Relaxed structures: BaWFeP2

Films of BaWFeP2 with (100) faces were cut to different thicknesses. Each has the bulk's composition, and bare surfaces. The in-plane lattice was held at the bulk's, and all atoms relaxed.

BaWFeP2 (I-4m2), spin-polarized, relaxed in vdW-DF2 (VASP):
{"group": "I-4m2", "cell": {"a": 3.959, "c": 13.701}, "sites": [["Ba", "2a", 0, 0, 0], ["Fe", "2c", 0, 0.5, 0.25], ["P", "4e", 0, 0, 0.3544], ["W", "2d", 0, 0.5, 0.75]]}

BaWFeP2 (I-4m2), spin-polarized, relaxed in r2SCAN (GPAW):
{"group": "I-4m2", "cell": {"a": 3.867, "c": 13.46}, "sites": [["Ba", "2a", 0, 0, 0], ["Fe", "2c", 0, 0.5, 0.25], ["P", "4e", 0, 0, 0.3545], ["W", "2d", 0, 0.5, 0.75]]}

The (100) surface of BaWFeP2 (I-4m2), 3.8 Å film, spin-polarized, relaxed in PBEsol (VASP):
10
Lattice="13.0337 0 0 0 3.8346 0 0 0 14.9186" pbc="T T F"
P 2.177 1.917 6.03
P 10.734 1.917 6.206
W 3.468 0 6.534
Fe 9.685 0 6.844
Ba 0.004 0 7.351
Ba 6.521 1.917 7.568
Fe 3.168 1.917 8.075
W 9.985 1.917 8.385
P 4.217 0 8.712
P 8.693 0 8.888

The (100) surface of BaWFeP2 (I-4m2), 3.8 Å film, spin-polarized, relaxed in vdW-DF2 (VASP):
10
Lattice="13.6992 0 0 0 3.9592 0 0 0 14.9186" pbc="T T F"
P 11.224 1.98 5.928
P 2.427 1.98 6.081
Fe 10.139 0 6.624
W 3.668 0 6.756
Ba 13.639 0 7.101
Ba 6.79 1.98 7.818
W 10.518 1.98 8.162
Fe 3.289 1.98 8.294
P 9.277 0 8.838
P 4.375 0 8.99

The (100) surface of BaWFeP2 (I-4m2), 3.8 Å film, spin-polarized, relaxed in r2SCAN (GPAW):
10
Lattice="13.4607 0 0 0 3.8672 0 0 0 14.9186" pbc="T T F"
P 11.053 1.934 6.032
P 2.352 1.934 6.132
W 3.587 0 6.68
Fe 9.979 0 6.651
Ba 13.412 0 7.178
Ba 6.681 1.934 7.741
W 10.317 1.934 8.238
Fe 3.249 1.934 8.268
P 9.082 0 8.787
P 4.323 0 8.887

The (100) surface of BaWFeP2 (I-4m2), 5.8 Å film, spin-polarized, relaxed in PBEsol (VASP):
15
Lattice="13.0337 0 0 0 3.8346 0 0 0 16.8371" pbc="T T F"
Ba 6.515 1.917 6.264
P 10.8 1.917 6.467
Fe 9.656 0 6.719
P 2.024 1.917 6.874
W 3.378 0 6.951
P 5.226 0 8.419
P 8.081 0 8.419
Ba 12.858 0 8.419
Fe 3.892 1.917 8.419
W 9.468 1.917 8.419
W 3.378 0 9.886
P 2.024 1.917 9.963
Fe 9.656 0 10.119
P 10.8 1.917 10.37
Ba 6.515 1.917 10.574

The (100) surface of BaWFeP2 (I-4m2), 5.8 Å film, spin-polarized, relaxed in vdW-DF2 (VASP):
15
Lattice="13.6992 0 0 0 3.9592 0 0 0 16.8371" pbc="T T F"
Ba 6.698 1.98 6.267
P 11.479 1.98 6.449
P 2.13 1.98 6.568
Fe 10.321 0 6.657
W 3.46 0 6.788
P 5.221 0 8.419
P 8.654 0 8.419
Ba 13.628 0 8.419
Fe 3.815 1.98 8.419
W 10.099 1.98 8.419
W 3.46 0 10.049
Fe 10.321 0 10.18
P 2.13 1.98 10.269
P 11.479 1.98 10.388
Ba 6.698 1.98 10.57

The (100) surface of BaWFeP2 (I-4m2), 5.8 Å film, spin-polarized, relaxed in r2SCAN (GPAW) (doubtful):
15
Lattice="13.4607 0 0 0 3.8672 0 0 0 16.8371" pbc="T T F"
Ba 6.669 1.934 6.343
P 11.242 1.934 6.463
Fe 10.091 0 6.648
P 2.099 1.934 6.604
W 3.414 0 6.784
P 5.104 0 8.419
P 8.5 0 8.419
Ba 13.394 0 8.419
Fe 3.755 1.934 8.419
W 9.904 1.934 8.419
W 3.414 0 10.053
Fe 10.091 0 10.189
P 2.099 1.934 10.233
P 11.242 1.934 10.374
Ba 6.669 1.934 10.494
